Relaxed structures: Fe2Co3Ga

Biaxial strain was applied to Fe2Co3Ga in the (0001) plane. Positive strain is tensile. Indices refer to the conventional cell of the ordered crystal (P-3m1). On the cubic axes of the simpler crystal in which Fe and Ga aren't told apart, (0001) is of the type {111}. The atoms and the rest of the lattice relaxed, so that the only stress is the imposed one.

Fe2Co3Ga (P-3m1), spin-polarized, relaxed in PBEsol (VASP):
{"group": "P-3m1", "cell": {"a": 3.973, "c": 9.754}, "sites": [["Co", "2c", 0, 0, 0.2461], ["Co", "2d", "1/3", "2/3", 0.4168], ["Co", "2d", "1/3", "2/3", 0.9202], ["Fe", "1a", 0, 0, 0], ["Fe", "1b", 0, 0, 0.5], ["Fe", "2d", "1/3", "2/3", 0.1662], ["Ga", "2d", "1/3", "2/3", 0.6671]]}

Fe2Co3Ga (P-3m1), +1% biaxial strain in the (0001) plane, spin-polarized, relaxed in PBEsol (VASP):
{"group": "P-3m1", "cell": {"a": 4.013, "c": 9.702}, "sites": [["Co", "2c", 0, 0, 0.2461], ["Co", "2d", "1/3", "2/3", 0.4166], ["Co", "2d", "1/3", "2/3", 0.9205], ["Fe", "1a", 0, 0, 0], ["Fe", "1b", 0, 0, 0.5], ["Fe", "2d", "1/3", "2/3", 0.1664], ["Ga", "2d", "1/3", "2/3", 0.667]]}

Fe2Co3Ga (P-3m1), +2% biaxial strain in the (0001) plane, spin-polarized, relaxed in PBEsol (VASP):
{"group": "P-3m1", "cell": {"a": 4.052, "c": 9.656}, "sites": [["Co", "2c", 0, 0, 0.246], ["Co", "2d", "1/3", "2/3", 0.4163], ["Co", "2d", "1/3", "2/3", 0.9207], ["Fe", "1a", 0, 0, 0], ["Fe", "1b", 0, 0, 0.5], ["Fe", "2d", "1/3", "2/3", 0.1666], ["Ga", "2d", "1/3", "2/3", 0.667]]}

Fe2Co3Ga (P-3m1), +3% biaxial strain in the (0001) plane, spin-polarized, relaxed in PBEsol (VASP):
{"group": "P-3m1", "cell": {"a": 4.092, "c": 9.614}, "sites": [["Co", "2c", 0, 0, 0.246], ["Co", "2d", "1/3", "2/3", 0.4161], ["Co", "2d", "1/3", "2/3", 0.9209], ["Fe", "1a", 0, 0, 0], ["Fe", "1b", 0, 0, 0.5], ["Fe", "2d", "1/3", "2/3", 0.1668], ["Ga", "2d", "1/3", "2/3", 0.6669]]}

Fe2Co3Ga (P-3m1), +3% biaxial strain in the (0001) plane, other dimensions held, spin-polarized, relaxed in PBEsol (VASP):
{"group": "P-3m1", "cell": {"a": 4.092, "c": 9.754}, "sites": [["Co", "2c", 0, 0, 0.2456], ["Co", "2d", "1/3", "2/3", 0.4163], ["Co", "2d", "1/3", "2/3", 0.9211], ["Fe", "1a", 0, 0, 0], ["Fe", "1b", 0, 0, 0.5], ["Fe", "2d", "1/3", "2/3", 0.1668], ["Ga", "2d", "1/3", "2/3", 0.6669]]}
